Relaxed structures: Pb2SbNbO6

In Pb2SbNbO6, every Pb atom was replaced by Sr or Sn. Each began in the structure of Pb2SbNbO6, and the atoms and the lattice relaxed within its symmetry.

Pb2SbNbO6 (Pmm2), unstable to distortion according to a learned potential, relaxed in PBEsol:
{"group": "Pmm2", "cell": {"a": 3.903, "b": 5.976, "c": 7.002}, "sites": [["Nb", "1d", 0.5, 0.5, 0.8464], ["O", "1b", 0, 0.5, 0.9211], ["O", "1c", 0.5, 0, 0.0659], ["O", "2g", 0, 0.2297, 0.3495], ["O", "2h", 0.5, 0.274, 0.6741], ["Pb", "1a", 0, 0, 0.6336], ["Pb", "1d", 0.5, 0.5, 0.3402], ["Sb", "1a", 0, 0, 0.1455]]}

Sr2SbNbO6 (Pmm2), unstable to distortion according to a learned potential, relaxed in PBEsol:
{"group": "Pmm2", "cell": {"a": 3.846, "b": 5.893, "c": 7.35}, "sites": [["Nb", "1d", 0.5, 0.5, 0.8369], ["O", "1b", 0, 0.5, 0.913], ["O", "1c", 0.5, 0, 0.0598], ["O", "2g", 0, 0.2359, 0.3444], ["O", "2h", 0.5, 0.2642, 0.6762], ["Sb", "1a", 0, 0, 0.1546], ["Sr", "1a", 0, 0, 0.6259], ["Sr", "1d", 0.5, 0.5, 0.3686]]}

Sn2SbNbO6 (Pmm2), unstable to distortion according to a learned potential, relaxed in PBEsol:
{"group": "Pmm2", "cell": {"a": 3.985, "b": 5.628, "c": 6.627}, "sites": [["Nb", "1d", 0.5, 0.5, 0.8555], ["O", "1b", 0, 0.5, 0.9176], ["O", "1c", 0.5, 0, 0.0754], ["O", "2g", 0, 0.2395, 0.3603], ["O", "2h", 0.5, 0.2693, 0.6596], ["Sb", "1a", 0, 0, 0.1328], ["Sn", "1a", 0, 0, 0.6283], ["Sn", "1d", 0.5, 0.5, 0.3506]]}

Sn2SbNbO6 (Pmm2), held on the lattice of Pb2SbNbO6, relaxed in PBEsol:
{"group": "Pmm2", "cell": {"a": 3.904, "b": 5.975, "c": 7.002}, "sites": [["Nb", "1d", 0.5, 0.5, 0.8416], ["O", "1b", 0, 0.5, 0.9146], ["O", "1c", 0.5, 0, 0.0731], ["O", "2g", 0, 0.2278, 0.3616], ["O", "2h", 0.5, 0.2786, 0.6617], ["Sb", "1a", 0, 0, 0.1472], ["Sn", "1a", 0, 0, 0.6193], ["Sn", "1d", 0.5, 0.5, 0.3576]]}
